Relaxed structures: Ti2VC2

Films of Ti2VC2 with (001) faces were cut to different thicknesses. Each has the bulk's composition, and bare surfaces. Indices refer to the conventional cell of the ordered crystal (C2/m). The in-plane lattice was held at the bulk's, and all atoms relaxed.

Ti2VC2 (C2/m), relaxed in PBEsol:
{"group": "C2/m", "cell": {"a": 9.492, "b": 4.29, "c": 5.927, "beta": 111.29}, "sites": [["C", "4i", 0.004, 0.5, 0.2601], ["C", "4i", 0.17, 0, 0.0891], ["Ti", "4i", 0.0121, 0, 0.2463], ["Ti", "4i", 0.1668, 0.5, 0.0817], ["V", "4i", 0.1536, 0.5, 0.5949]]}

The (001) surface of Ti2VC2 (C2/m), 5.5 Å film, relaxed in r2SCAN:
10
Lattice="4.3445 0 0 -2.1722 4.7936 0 0 0 17.4733" pbc="T T F"
V 0 4.727 6.618
C 2.172 1.653 7.196
Ti 0 1.638 7.447
C 0 3.597 8.161
Ti 2.172 3.61 8.226
Ti 2.172 0.736 9.247
C 0 0.749 9.313
Ti 0 2.708 10.026
C 2.172 2.694 10.277
V 2.172 4.413 10.856

The (001) surface of Ti2VC2 (C2/m), 5.5 Å film, relaxed in PBEsol:
10
Lattice="4.2904 0 0 -2.1452 4.7458 0 0 0 17.4733" pbc="T T F"
V 0 4.66 6.619
C 2.145 1.643 7.194
Ti 0 1.631 7.444
C 0 3.562 8.178
Ti 2.145 3.57 8.24
Ti 2.145 0.732 9.233
C 0 0.741 9.295
Ti 0 2.672 10.029
C 2.145 2.66 10.279
V 2.145 4.388 10.854

The (001) surface of Ti2VC2 (C2/m), 11.0 Å film, relaxed in r2SCAN:
20
Lattice="4.3445 0 0 -2.1722 4.7936 0 0 0 22.995" pbc="T T F"
V 0 4.69 6.626
C 2.172 1.608 7.203
Ti 0 1.613 7.446
C 0 3.57 8.173
Ti 2.172 3.564 8.295
C 0 0.712 9.25
Ti 2.172 0.706 9.292
Ti 0 2.564 10.127
C 2.172 2.676 10.17
V 2.172 4.49 10.962
V 2.172 2.029 12.033
C 2.172 3.843 12.825
Ti 0 3.955 12.868
Ti 0 1.019 13.703
C 2.172 1.014 13.745
Ti 2.172 2.955 14.7
C 0 2.949 14.822
Ti 2.172 0.112 15.549
C 0 0.117 15.792
V 0 1.829 16.369

The (001) surface of Ti2VC2 (C2/m), 11.0 Å film, relaxed in PBEsol:
20
Lattice="4.2904 0 0 -2.1452 4.7458 0 0 0 22.995" pbc="T T F"
V 0 4.647 6.627
C 2.145 1.621 7.204
Ti 0 1.625 7.448
C 0 3.556 8.195
Ti 2.145 3.548 8.306
C 0 0.722 9.25
Ti 2.145 0.721 9.273
Ti 0 2.562 10.114
C 2.145 2.66 10.173
V 2.145 4.466 10.973
V 2.145 1.988 12.022
C 2.145 3.794 12.822
Ti 0 3.892 12.881
Ti 0 0.987 13.722
C 2.145 0.987 13.745
Ti 2.145 2.906 14.689
C 0 2.898 14.8
Ti 2.145 0.083 15.547
C 0 0.087 15.791
V 0 1.807 16.368

The (001) surface of Ti2VC2 (C2/m), 16.6 Å film, relaxed in r2SCAN:
30
Lattice="4.3445 0 0 -2.1722 4.7936 0 0 0 28.5168" pbc="T T F"
V 0 4.658 6.633
C 2.172 1.579 7.205
Ti 0 1.583 7.45
C 0 3.541 8.178
Ti 2.172 3.532 8.299
C 0 0.682 9.253
Ti 2.172 0.677 9.295
Ti 0 2.536 10.123
C 2.172 2.647 10.178
V 2.172 4.461 10.965
V 2.172 1.994 12.039
C 2.172 3.805 12.827
Ti 0 3.94 12.879
Ti 0 0.971 13.788
C 2.172 0.987 13.772
C 0 2.911 14.745
Ti 2.172 2.928 14.729
Ti 0 4.752 15.638
C 0 0.094 15.69
V 0 1.905 16.478
V 2.172 4.231 17.552
C 0 1.251 18.339
Ti 2.172 1.362 18.394
Ti 0 3.221 19.222
C 2.172 3.217 19.264
Ti 0 0.366 20.218
C 2.172 0.358 20.339
Ti 2.172 2.315 21.067
C 0 2.32 21.312
V 0 4.034 21.884

The (001) surface of Ti2VC2 (C2/m), 16.6 Å film, relaxed in PBEsol:
30
Lattice="4.2904 0 0 -2.1452 4.7458 0 0 0 28.5168" pbc="T T F"
V 0 4.639 6.631
C 2.145 1.616 7.204
Ti 0 1.619 7.45
C 0 3.55 8.198
Ti 2.145 3.541 8.31
C 0 0.716 9.253
Ti 2.145 0.716 9.27
Ti 0 2.558 10.11
C 2.145 2.654 10.18
V 2.145 4.46 10.977
V 2.145 1.973 12.028
C 2.145 3.778 12.829
Ti 0 3.891 12.891
Ti 0 0.963 13.8
C 2.145 0.978 13.771
C 0 2.882 14.746
Ti 2.145 2.897 14.717
Ti 0 4.714 15.626
C 0 0.082 15.688
V 0 1.887 16.489
V 2.145 4.145 17.54
C 0 1.205 18.337
Ti 2.145 1.302 18.406
Ti 0 3.143 19.247
C 2.145 3.144 19.263
Ti 0 0.319 20.207
C 2.145 0.31 20.319
Ti 2.145 2.24 21.067
C 0 2.244 21.312
V 0 3.967 21.886

The (001) surface of Ti2VC2 (C2/m), 22.1 Å film, relaxed in r2SCAN:
40
Lattice="4.3445 0 0 -2.1722 4.7936 0 0 0 34.0385" pbc="T T F"
V 0 4.636 6.631
C 2.172 1.557 7.204
Ti 0 1.561 7.449
C 0 3.519 8.176
Ti 2.172 3.51 8.298
C 0 0.66 9.251
Ti 2.172 0.655 9.294
Ti 0 2.514 10.122
C 2.172 2.625 10.177
V 2.172 4.44 10.964
V 2.172 1.97 12.038
C 2.172 3.783 12.826
Ti 0 3.915 12.876
Ti 0 0.95 13.79
C 2.172 0.965 13.767
C 0 2.888 14.745
Ti 2.172 2.905 14.723
Ti 0 4.733 15.625
C 0 0.067 15.696
V 0 1.879 16.483
V 2.172 4.192 17.556
C 0 1.211 18.343
Ti 2.172 1.339 18.413
Ti 0 3.166 19.315
C 2.172 3.183 19.294
Ti 0 0.328 20.248
C 2.172 0.313 20.272
Ti 2.172 2.156 21.163
C 0 2.289 21.212
V 0 4.101 22
V 0 1.632 23.075
C 0 3.446 23.862
Ti 2.172 3.557 23.917
Ti 2.172 0.623 24.745
C 0 0.618 24.788
Ti 0 2.562 25.74
C 2.172 2.553 25.862
Ti 2.172 4.51 26.59
C 0 4.515 26.835
V 2.172 1.435 27.408

The (001) surface of Ti2VC2 (C2/m), 22.1 Å film, relaxed in PBEsol:
40
Lattice="4.2904 0 0 -2.1452 4.7458 0 0 0 34.0385" pbc="T T F"
V 0 4.639 6.63
C 2.145 1.616 7.205
Ti 0 1.62 7.45
C 0 3.551 8.198
Ti 2.145 3.541 8.31
C 0 0.716 9.252
Ti 2.145 0.716 9.27
Ti 0 2.559 10.11
C 2.145 2.655 10.18
V 2.145 4.462 10.977
V 2.145 1.972 12.027
C 2.145 3.778 12.829
Ti 0 3.89 12.889
Ti 0 0.964 13.803
C 2.145 0.978 13.767
C 0 2.881 14.748
Ti 2.145 2.897 14.712
Ti 0 4.717 15.617
C 0 0.079 15.694
V 0 1.885 16.495
V 2.145 4.126 17.543
C 0 1.187 18.345
Ti 2.145 1.294 18.421
Ti 0 3.115 19.326
C 2.145 3.13 19.291
Ti 0 0.301 20.236
C 2.145 0.287 20.271
Ti 2.145 2.121 21.15
C 0 2.233 21.209
V 0 4.039 22.011
V 0 1.549 23.062
C 0 3.356 23.859
Ti 2.145 3.452 23.928
C 0 0.549 24.786
Ti 2.145 0.549 24.768
Ti 0 2.47 25.729
C 2.145 2.46 25.84
Ti 2.145 4.391 26.589
C 0 4.395 26.833
V 2.145 1.372 27.408
